Relaxed structures: Pd2Si

The amount of Al in Pd2Si was varied, by putting it in place of one Pd atom (11-fold site) in cells of 54, 27 and 18 atoms. In each cell the atoms and the lattice relaxed.

Pd2Si (P-62m), relaxed in r2SCAN (our DFT code):
{"group": "P-62m", "cell": {"a": 6.495, "c": 3.474}, "sites": [["Pd", "3f", 0, 0.6063, 0], ["Pd", "3g", 0, 0.2647, 0.5], ["Si", "1a", 0, 0, 0], ["Si", "2d", "1/3", "2/3", 0.5]]}

Al substituting for Pd (11-fold site) in Pd2Si (P-62m), 2.78% Al, relaxed in r2SCAN (our DFT code):
54
Lattice="-3.2746 -5.6465 6.9097 6.5273 0.0126 6.9097 -3.2522 5.6329 6.9092" pbc="T T T"
Si 0.02 -0.034 3.475
Pd -0.94 1.628 4.969
Pd -0.9 -1.482 5.223
Pd 1.734 0.038 5.223
Pd 1.287 -2.23 6.829
Pd -1.988 -3.495 6.928
Pd 4.021 -0.026 6.928
Pd -2.552 0.129 6.918
Si -0.05 0.087 6.864
Pd 1.165 2.274 6.918
Pd -1.962 3.398 6.905
Si -3.235 5.603 6.93
Si -3.169 -1.86 8.482
Si 3.195 1.814 8.482
Si -0.021 -3.761 8.59
Si 3.268 -1.862 8.59
Pd -0.829 -1.484 8.559
Pd 1.7 -0.024 8.559
Pd -0.867 1.501 8.722
Si -3.253 1.864 8.729
Si 0.012 3.75 8.729
Pd -1.869 -3.438 10.348
Pd 1.289 -2.232 10.336
Pd 3.912 -0.1 10.348
Pd -2.544 -0.134 10.366
Si 0.034 -0.06 10.355
Pd 1.388 2.136 10.366
Pd -1.98 3.43 10.435
Pd -4.82 -0.067 12.008
Pd 2.468 4.141 12.008
Si -0.006 -3.759 12.11
Si 3.258 -1.875 12.11
Pd -0.81 -1.514 12.127
Pd 1.717 -0.056 12.127
Pd -0.842 1.458 12.057
Si -3.254 1.852 12.079
Si 0.023 3.744 12.079
Pd 2.374 -4.111 12.161
Si -3.178 -1.842 12.163
Si 3.184 1.831 12.163
Pd -2.575 -0.018 13.809
Si 0 -0.001 13.841
Pd 1.303 2.221 13.809
Pd 1.28 -2.216 13.891
Pd -0.879 1.522 15.477
Pd -0.826 -1.508 15.631
Pd -4.8 -0.043 15.56
Pd 1.719 -0.038 15.631
Pd 2.437 4.135 15.56
Pd 2.329 -4.035 15.726
Al 1.242 -2.15 17.241
Pd -2.577 0.065 17.282
Si -0.104 0.18 17.273
Pd 1.232 2.264 17.282

Al substituting for Pd (11-fold site) in Pd2Si (P-62m), 2.78% Al, relaxed in PBEsol (our DFT code):
54
Lattice="-3.2686 -5.6338 6.8289 6.5133 0.0138 6.8289 -3.2433 5.6176 6.8276" pbc="T T T"
Si 0.015 -0.025 3.435
Pd -0.937 1.623 4.925
Pd -0.905 -1.483 5.156
Pd 1.737 0.042 5.156
Pd 1.284 -2.223 6.741
Pd -1.971 -3.495 6.838
Pd 4.012 -0.04 6.838
Pd -2.544 0.119 6.84
Si -0.049 0.086 6.778
Pd 1.169 2.263 6.84
Pd -1.956 3.388 6.83
Si -3.225 5.586 6.851
Si -3.156 -1.861 8.371
Si 3.19 1.802 8.371
Si -0.021 -3.751 8.493
Si 3.259 -1.857 8.493
Pd -0.822 -1.486 8.455
Pd 1.698 -0.031 8.455
Pd -0.865 1.499 8.622
Si -3.247 1.857 8.633
Si 0.015 3.741 8.633
Pd -1.894 -3.41 10.226
Pd 1.287 -2.228 10.222
Pd -2.536 -0.14 10.242
Si 0.036 -0.063 10.233
Pd 3.901 -0.065 10.226
Pd 1.389 2.126 10.242
Pd -1.978 3.425 10.31
Pd -4.806 -0.074 11.865
Pd -0.841 1.456 11.909
Si -3.247 1.842 11.924
Si 0.028 3.733 11.924
Pd 2.468 4.125 11.865
Pd 2.366 -4.097 12.028
Si -0.007 -3.749 11.976
Si 3.25 -1.868 11.976
Si -3.169 -1.84 12.03
Pd -0.809 -1.512 11.99
Pd 1.714 -0.055 11.99
Si 3.178 1.824 12.03
Pd 1.274 -2.207 13.73
Pd -2.569 -0.011 13.65
Si -0.002 0.004 13.682
Pd 1.294 2.22 13.65
Pd -0.881 1.525 15.296
Pd -0.827 -1.509 15.448
Pd -4.783 -0.041 15.384
Pd 1.72 -0.039 15.448
Pd 2.427 4.121 15.384
Pd 2.329 -4.034 15.518
Al 1.244 -2.155 17.032
Pd -2.565 0.064 17.082
Si -0.103 0.178 17.071
Pd 1.227 2.253 17.082

Al substituting for Pd (11-fold site) in Pd2Si (P-62m), 2.78% Al, relaxed in HSE06 (our DFT code):
54
Lattice="-3.2761 -5.6413 6.8643 6.5235 0.0165 6.8643 -3.2466 5.6233 6.8636" pbc="T T T"
Si 0.015 -0.025 3.452
Pd -0.94 1.629 4.95
Pd -0.901 -1.479 5.182
Pd 1.731 0.041 5.182
Pd 1.287 -2.23 6.787
Si -0.047 0.081 6.818
Pd -1.98 -3.489 6.875
Pd 4.012 -0.03 6.875
Pd -2.552 0.116 6.872
Pd 1.176 2.268 6.872
Pd -1.958 3.392 6.869
Si -3.229 5.592 6.886
Si -3.159 -1.862 8.415
Si 3.192 1.805 8.415
Si -0.024 -3.754 8.542
Si 3.262 -1.856 8.542
Pd -0.828 -1.482 8.506
Pd 1.697 -0.024 8.506
Pd -0.864 1.496 8.661
Si -3.249 1.861 8.67
Si 0.013 3.744 8.67
Pd -1.891 -3.416 10.281
Pd 1.288 -2.231 10.271
Pd -2.546 -0.123 10.3
Si 0.033 -0.057 10.288
Pd 3.904 -0.07 10.281
Pd 1.38 2.144 10.3
Pd -1.976 3.422 10.362
Pd -4.818 -0.077 11.931
Pd 2.476 4.134 11.931
Si -0.008 -3.755 12.021
Si 3.256 -1.87 12.021
Pd -0.81 -1.512 12.049
Pd 1.715 -0.054 12.049
Pd -0.839 1.454 11.982
Si -3.248 1.845 11.996
Si 0.027 3.735 11.996
Pd 2.371 -4.107 12.081
Si -3.17 -1.839 12.093
Si 3.177 1.825 12.093
Pd -2.578 -0.018 13.723
Pd 1.305 2.224 13.723
Pd 1.279 -2.216 13.794
Si 0.001 -0.001 13.751
Pd -0.876 1.517 15.379
Pd -0.823 -1.511 15.527
Pd -4.798 -0.04 15.463
Pd 1.72 -0.043 15.527
Pd 2.434 4.135 15.463
Pd 2.328 -4.032 15.604
Al 1.245 -2.157 17.124
Pd -2.573 0.052 17.169
Si -0.104 0.18 17.16
Pd 1.241 2.254 17.169

Al substituting for Pd (11-fold site) in Pd2Si (P-62m), 2.78% Al, relaxed in HISS (our DFT code):
54
Lattice="-3.2709 -5.6282 6.8338 6.5096 0.0186 6.8338 -3.238 5.6083 6.8331" pbc="T T T"
Si 0.014 -0.025 3.436
Pd -0.936 1.621 4.932
Pd -0.898 -1.47 5.158
Pd 1.722 0.042 5.158
Pd -1.973 -3.476 6.842
Pd 1.286 -2.227 6.759
Pd 3.997 -0.03 6.842
Pd -2.551 0.113 6.842
Si -0.047 0.081 6.788
Pd 1.178 2.266 6.842
Pd -1.952 3.38 6.842
Si -3.22 5.577 6.856
Si -3.15 -1.86 8.378
Si 3.186 1.798 8.378
Si -0.024 -3.743 8.506
Si 3.253 -1.851 8.506
Pd -0.826 -1.475 8.469
Pd 1.69 -0.022 8.469
Pd -0.86 1.49 8.621
Si -3.242 1.857 8.63
Si 0.013 3.736 8.63
Pd -1.891 -3.402 10.234
Pd 1.286 -2.228 10.225
Si 0.032 -0.056 10.243
Pd 3.892 -0.063 10.234
Pd -2.545 -0.115 10.256
Pd 1.372 2.146 10.256
Pd -1.969 3.41 10.316
Pd -4.81 -0.08 11.879
Pd -0.835 1.447 11.932
Si -3.24 1.838 11.943
Si 0.028 3.725 11.943
Pd 2.474 4.126 11.879
Pd 2.367 -4.1 12.026
Si -0.009 -3.746 11.967
Si 3.249 -1.865 11.967
Si -3.162 -1.835 12.037
Pd -0.808 -1.506 11.995
Pd 1.708 -0.053 11.995
Si 3.17 1.821 12.037
Pd 1.278 -2.214 13.73
Pd -2.577 -0.021 13.663
Si 0.002 -0.003 13.689
Pd 1.307 2.221 13.663
Pd -0.871 1.508 15.311
Pd -4.792 -0.04 15.396
Pd 2.43 4.13 15.396
Pd 2.326 -4.028 15.529
Pd -0.82 -1.506 15.456
Pd 1.714 -0.043 15.456
Al 1.244 -2.154 17.046
Pd -2.571 0.049 17.093
Si -0.102 0.177 17.083
Pd 1.242 2.251 17.093

Al substituting for Pd (11-fold site) in Pd2Si (P-62m), 5.56% Al, relaxed in r2SCAN (our DFT code):
27
Lattice="6.5936 0.0352 3.4026 -3.2668 5.6583 3.4031 -3.3273 -5.6926 3.4026" pbc="T T T"
Pd -0.856 -1.544 1.586
Pd 1.766 -0.031 1.586
Pd -0.972 1.683 1.938
Pd 1.287 -2.23 3.287
Si 0.017 -0.029 3.328
Pd -2.136 -3.388 3.397
Pd -2.65 -0.104 3.385
Pd 4.002 0.156 3.397
Pd 1.415 2.243 3.385
Al -2.021 3.5 3.506
Pd -0.906 1.569 4.938
Pd 2.379 -4.12 5.012
Si -0.015 -3.783 5.027
Si 3.283 -1.878 5.027
Pd -0.808 -1.516 5.047
Pd 1.717 -0.058 5.047
Si -3.201 -1.854 5.08
Si 3.207 1.845 5.08
Pd -4.886 -0.115 5.259
Si -3.344 1.754 5.263
Si 0.153 3.773 5.263
Pd 2.543 4.174 5.259
Pd 1.289 -2.233 6.827
Pd -2.505 -0.112 6.797
Si 0.031 -0.054 6.802
Pd 1.349 2.114 6.797
Si 3.123 -5.409 6.877

Al substituting for Pd (11-fold site) in Pd2Si (P-62m), 5.56% Al, relaxed in PBEsol (our DFT code):
27
Lattice="6.6039 0.0248 3.3256 -3.2831 5.6864 3.33 -3.3234 -5.7067 3.3256" pbc="T T T"
Pd -0.869 -1.575 1.57
Pd 1.798 -0.035 1.57
Pd -0.996 1.725 1.871
Pd 1.288 -2.231 3.213
Si 0.001 -0.002 3.237
Pd -2.118 -3.437 3.33
Pd -2.648 -0.051 3.303
Pd 4.035 0.116 3.33
Pd 1.368 2.267 3.303
Al -2.03 3.516 3.446
Pd 2.381 -4.124 4.904
Si -0.009 -3.791 4.928
Si 3.287 -1.887 4.928
Si -3.204 -1.847 4.93
Pd -0.818 -1.522 4.914
Pd 1.727 -0.052 4.914
Pd -0.912 1.58 4.855
Si 3.202 1.851 4.93
Pd -4.887 -0.119 5.143
Pd 2.546 4.173 5.143
Si -3.355 1.756 5.164
Si 0.156 3.784 5.164
Si 0.025 -0.043 6.646
Si 3.146 -5.449 6.738
Pd 1.282 -2.221 6.652
Pd -2.5 -0.119 6.654
Pd 1.353 2.106 6.654

Al substituting for Pd (11-fold site) in Pd2Si (P-62m), 5.56% Al, relaxed in HSE06 (our DFT code):
27
Lattice="6.5937 0.038 3.3781 -3.2636 5.6527 3.3769 -3.3298 -5.6913 3.3781" pbc="T T T"
Pd -0.857 -1.542 1.581
Pd 1.764 -0.029 1.581
Pd -0.975 1.689 1.914
Pd 1.289 -2.233 3.266
Si 0.011 -0.02 3.301
Pd -2.134 -3.392 3.371
Pd -2.66 -0.085 3.361
Pd 4.005 0.152 3.371
Pd 1.403 2.261 3.361
Al -2.014 3.488 3.489
Pd -0.9 1.56 4.917
Pd 2.38 -4.123 4.971
Si -0.014 -3.779 4.996
Si -3.197 -1.851 5.028
Si 3.28 -1.877 4.996
Pd -0.81 -1.514 5
Pd 1.716 -0.056 5
Si 3.201 1.843 5.028
Pd -4.888 -0.125 5.219
Si -3.344 1.738 5.238
Si 0.167 3.765 5.238
Pd 2.552 4.171 5.219
Si 0.034 -0.059 6.747
Si 3.119 -5.402 6.829
Pd 1.29 -2.234 6.764
Pd -2.511 -0.121 6.75
Pd 1.36 2.114 6.75

Al substituting for Pd (11-fold site) in Pd2Si (P-62m), 5.56% Al, relaxed in HISS (our DFT code):
27
Lattice="6.5769 0.0405 3.3673 -3.2528 5.6341 3.3657 -3.3235 -5.6755 3.3673" pbc="T T T"
Pd -0.855 -1.527 1.577
Pd 1.75 -0.023 1.577
Pd -0.966 1.674 1.905
Pd 1.287 -2.23 3.255
Si 0.012 -0.021 3.293
Pd -2.13 -3.375 3.356
Pd -2.661 -0.082 3.354
Pd 3.988 0.157 3.356
Pd 1.402 2.264 3.354
Al -2.004 3.472 3.482
Pd 2.377 -4.117 4.95
Pd -0.892 1.545 4.907
Si -0.015 -3.766 4.976
Si 3.269 -1.871 4.976
Si -3.192 -1.848 5.014
Pd -0.807 -1.507 4.983
Pd 1.709 -0.054 4.983
Si 3.196 1.84 5.014
Pd -4.88 -0.127 5.2
Si -3.335 1.729 5.225
Si 0.17 3.752 5.225
Pd 2.549 4.162 5.2
Pd 1.291 -2.235 6.737
Pd -2.513 -0.125 6.73
Si 0.037 -0.064 6.724
Pd 1.365 2.114 6.73
Si 3.108 -5.384 6.803

Al substituting for Pd (11-fold site) in Pd2Si (P-62m), 8.33% Al, relaxed in r2SCAN (our DFT code):
{"group": "Amm2", "cell": {"a": 6.424, "b": 11.524, "c": 6.875}, "sites": [["Al", "2b", 0.5, 0, 0.3733], ["Pd", "2a", 0, 0, 0.3942], ["Pd", "4c", 0.2752, 0, 0.6922], ["Pd", "4d", 0, 0.187, 0.8102], ["Pd", "4e", 0.5, 0.2013, 0.8279], ["Pd", "8f", 0.2532, 0.1278, 0.1484], ["Si", "2a", 0, 0, 0.9841], ["Si", "2b", 0.5, 0, 0.9751], ["Si", "8f", 0.234, 0.1772, 0.5047]]}

Al substituting for Pd (11-fold site) in Pd2Si (P-62m), 8.33% Al, relaxed in PBEsol (our DFT code):
{"group": "Amm2", "cell": {"a": 6.317, "b": 11.528, "c": 6.873}, "sites": [["Al", "2b", 0.5, 0, 0.3733], ["Pd", "2a", 0, 0, 0.3926], ["Pd", "4c", 0.2731, 0, 0.6916], ["Pd", "4d", 0, 0.1869, 0.8109], ["Pd", "4e", 0.5, 0.1995, 0.8255], ["Pd", "8f", 0.2534, 0.1283, 0.1495], ["Si", "2a", 0, 0, 0.9829], ["Si", "2b", 0.5, 0, 0.9738], ["Si", "8f", 0.2351, 0.1776, 0.5058]]}

Al substituting for Pd (11-fold site) in Pd2Si (P-62m), 8.33% Al, relaxed in TPSS (VASP):
{"group": "Amm2", "cell": {"a": 6.158, "b": 11.674, "c": 7.033}, "sites": [["Al", "2b", 0.5, 0, 0.3726], ["Pd", "2a", 0, 0, 0.3917], ["Pd", "4c", 0.27, 0, 0.6912], ["Pd", "4d", 0, 0.1879, 0.8125], ["Pd", "4e", 0.5, 0.1982, 0.8254], ["Pd", "8f", 0.2536, 0.1285, 0.1498], ["Si", "2a", 0, 0, 0.9789], ["Si", "2b", 0.5, 0, 0.9719], ["Si", "8f", 0.237, 0.1772, 0.5068]]}

Al substituting for Pd (11-fold site) in Pd2Si (P-62m), 8.33% Al, relaxed in HSE06 (our DFT code):
{"group": "Amm2", "cell": {"a": 6.405, "b": 11.529, "c": 6.841}, "sites": [["Al", "2b", 0.5, 0, 0.3739], ["Pd", "2a", 0, 0, 0.394], ["Pd", "4c", 0.2735, 0, 0.6927], ["Pd", "4d", 0, 0.1877, 0.8108], ["Pd", "4e", 0.5, 0.2006, 0.8247], ["Pd", "8f", 0.254, 0.1275, 0.1482], ["Si", "2a", 0, 0, 0.985], ["Si", "2b", 0.5, 0, 0.9735], ["Si", "8f", 0.2355, 0.1779, 0.506]]}

Al substituting for Pd (11-fold site) in Pd2Si (P-62m), 8.33% Al, relaxed in HISS (our DFT code):
{"group": "Amm2", "cell": {"a": 6.384, "b": 11.502, "c": 6.816}, "sites": [["Al", "2b", 0.5, 0, 0.3745], ["Pd", "2a", 0, 0, 0.3947], ["Pd", "4c", 0.2728, 0, 0.6944], ["Pd", "4d", 0, 0.1884, 0.8106], ["Pd", "4e", 0.5, 0.2007, 0.8232], ["Pd", "8f", 0.254, 0.1273, 0.1475], ["Si", "2a", 0, 0, 0.985], ["Si", "2b", 0.5, 0, 0.9739], ["Si", "8f", 0.236, 0.1778, 0.5064]]}
